Relaxed structures: TaNbZn6

In TaNbZn6, a fraction x of the Ta atoms was replaced by Ti. Every composition used one cell of 16 atoms with 2 of these sites, and the atoms and the lattice relaxed.

TaTiNb2Zn12 (I4/mmm), relaxed in PBEsol:
{"group": "I4/mmm", "cell": {"a": 5.475, "c": 15.465}, "sites": [["Nb", "4e", 0, 0, 0.249], ["Ta", "2b", 0, 0, 0.5], ["Ti", "2a", 0, 0, 0], ["Zn", "4c", 0, 0.5, 0], ["Zn", "4d", 0, 0.5, 0.25], ["Zn", "16m", 0.2495, 0.2495, 0.1245]]}

TaTiNb2Zn12 (I4/mmm), relaxed in r2SCAN+rVV10:
{"group": "I4/mmm", "cell": {"a": 5.487, "c": 15.495}, "sites": [["Nb", "4e", 0, 0, 0.2488], ["Ta", "2b", 0, 0, 0.5], ["Ti", "2a", 0, 0, 0], ["Zn", "4c", 0, 0.5, 0], ["Zn", "4d", 0, 0.5, 0.25], ["Zn", "16m", 0.2498, 0.2498, 0.1245]]}

TiNbZn6 (P4/mmm), relaxed in PBEsol:
{"group": "P4/mmm", "cell": {"a": 3.868, "c": 7.726}, "sites": [["Nb", "1b", 0, 0, 0.5], ["Ti", "1a", 0, 0, 0], ["Zn", "1c", 0.5, 0.5, 0], ["Zn", "1d", 0.5, 0.5, 0.5], ["Zn", "4i", 0, 0.5, 0.2477]]}

TiNbZn6 (P4/mmm), relaxed in r2SCAN+rVV10:
{"group": "P4/mmm", "cell": {"a": 3.878, "c": 7.739}, "sites": [["Nb", "1b", 0, 0, 0.5], ["Ti", "1a", 0, 0, 0], ["Zn", "1c", 0.5, 0.5, 0], ["Zn", "1d", 0.5, 0.5, 0.5], ["Zn", "4i", 0, 0.5, 0.2478]]}
